Relaxed structures: CoNi4Cu3

In CoNi4Cu3, a fraction x of the Ni atoms was replaced by Pt. Every composition used one cell of 16 atoms with 8 of these sites, and the atoms and the lattice relaxed.

CoNi4Cu3 (P1), spin-polarized, relaxed in PBEsol:
16
Lattice="-4.0938 1.2296 -0.008 0.0025 4.9265 -0.0017 1.4744 2.4668 -8.4931" pbc="T T T"
Cu -0.762 4.929 -7.438
Cu -0.76 7.392 -7.439
Cu -2.971 4.927 -6.357
Cu -2.97 7.39 -6.358
Co -1.1 3.695 -5.226
Co -1.099 6.159 -5.227
Ni -3.34 3.694 -4.248
Ni -3.339 6.157 -4.249
Ni -1.487 2.464 -3.188
Ni -1.486 4.927 -3.189
Ni 0.362 1.233 -2.151
Ni 0.364 3.696 -2.152
Ni -1.89 1.231 -1.116
Ni -1.888 3.695 -1.117
Cu -0.021 2.464 -0.037
Cu -0.02 4.927 -0.038

CoNi4Cu3 (P1), spin-polarized, relaxed in r2SCAN:
16
Lattice="-4.1103 1.2313 -0.0163 0.0049 4.9413 -0.0044 1.4662 2.4797 -8.5627" pbc="T T T"
Cu -0.784 4.948 -7.518
Cu -0.782 7.419 -7.52
Cu -3.005 4.943 -6.424
Cu -3.003 7.414 -6.426
Co -1.119 3.709 -5.276
Co -1.117 6.18 -5.279
Ni -3.345 3.706 -4.282
Ni -3.343 6.177 -4.284
Ni -1.482 2.471 -3.205
Ni -1.48 4.941 -3.208
Ni 0.367 1.238 -2.166
Ni 0.37 3.708 -2.168
Ni -1.902 1.235 -1.135
Ni -1.899 3.706 -1.138
Cu -0.027 2.471 -0.038
Cu -0.025 4.942 -0.04

Co2Ni5Pt3Cu6 (P1), spin-polarized, relaxed in r2SCAN (doubtful):
16
Lattice="-4.2572 1.3009 0.0309 0.0026 5.2119 -0.004 1.6153 2.6135 -8.6629" pbc="T T T"
Cu 1.597 5.19 -8.655
Cu -0.735 5.19 -7.55
Cu -0.739 7.85 -7.559
Cu 1.217 3.904 -6.575
Cu 1.204 6.527 -6.589
Co -1.118 3.908 -5.372
Co -1.15 6.526 -5.381
Pt -3.423 3.906 -4.31
Pt -3.436 6.52 -4.33
Ni -1.481 2.58 -3.194
Ni -1.467 5.243 -3.19
Ni 0.375 1.282 -2.128
Ni -3.848 5.243 -2.113
Ni -1.929 1.303 -1.097
Pt -1.941 3.91 -1.064
Cu -4.24 1.321 0.021

Co2Ni3Pt5Cu6 (P1), spin-polarized, relaxed in r2SCAN:
16
Lattice="-4.3354 1.3086 0.0652 0.0293 5.3312 -0.0243 1.7407 2.7151 -8.7962" pbc="T T T"
Cu -2.55 4.01 -8.675
Cu -2.533 6.693 -8.704
Cu -0.664 5.381 -7.615
Cu -0.636 8.043 -7.596
Cu 1.302 4.055 -6.716
Cu 1.32 6.676 -6.721
Co -1.131 4.066 -5.486
Co -1.122 6.654 -5.495
Pt 0.889 2.702 -4.556
Pt 0.843 5.346 -4.491
Pt -1.439 2.659 -3.269
Ni -1.473 5.326 -3.261
Ni -3.882 2.619 -2.112
Ni -3.862 5.345 -2.137
Pt -1.933 1.311 -0.988
Pt -1.927 4.002 -1.004

Co2NiPt7Cu6 (P1), spin-polarized, relaxed in r2SCAN:
16
Lattice="-4.5001 1.3578 0.2147 0.0053 5.4491 -0.0037 2.084 2.7325 -8.7123" pbc="T T T"
Cu -2.207 4.103 -8.458
Cu -2.206 6.798 -8.447
Cu -0.441 5.442 -7.317
Cu -0.442 8.188 -7.333
Cu 1.57 4.085 -6.754
Cu 1.552 6.826 -6.766
Co -1.142 4.065 -5.355
Co -1.167 6.829 -5.358
Pt 0.911 2.727 -4.627
Pt 0.913 5.47 -4.642
Pt -1.539 2.719 -3.151
Pt -1.468 5.474 -3.172
Ni -3.918 2.725 -1.941
Pt -3.91 5.44 -1.92
Pt -1.842 1.363 -0.749
Pt -1.871 4.07 -0.729

CoPt4Cu3 (P1), spin-polarized, relaxed in PBEsol:
16
Lattice="-4.4927 1.3581 0.2145 0.0019 5.4385 0.001 2.0754 2.7184 -8.7044" pbc="T T T"
Cu -2.193 4.077 -8.415
Cu -2.192 6.796 -8.414
Cu -0.437 5.437 -7.291
Cu -0.436 8.157 -7.291
Cu 1.558 4.078 -6.748
Cu 1.559 6.797 -6.748
Co -1.17 4.077 -5.359
Co -1.169 6.797 -5.359
Pt 0.883 2.718 -4.654
Pt 0.884 5.438 -4.654
Pt -1.522 2.718 -3.208
Pt -1.521 5.437 -3.208
Pt -3.911 2.717 -1.92
Pt -3.91 5.436 -1.919
Pt -1.837 1.359 -0.714
Pt -1.836 4.079 -0.713
